Relaxed structures: W

In pure W, every W atom was replaced by Nb or Mo. Each began in the structure of W, and the atoms and the lattice relaxed within its symmetry.

W (Im-3m), relaxed in rev-vdW-DF2 (VASP):
{"group": "Im-3m", "cell": {"a": 3.161}, "sites": [["W", "2a", 0, 0, 0]]}

Nb (Im-3m), relaxed in SCAN (VASP):
{"group": "Im-3m", "cell": {"a": 3.31}, "sites": [["Nb", "2a", 0, 0, 0]]}

Mo (Im-3m), relaxed in rev-vdW-DF2 (VASP):
{"group": "Im-3m", "cell": {"a": 3.145}, "sites": [["Mo", "2a", 0, 0, 0]]}
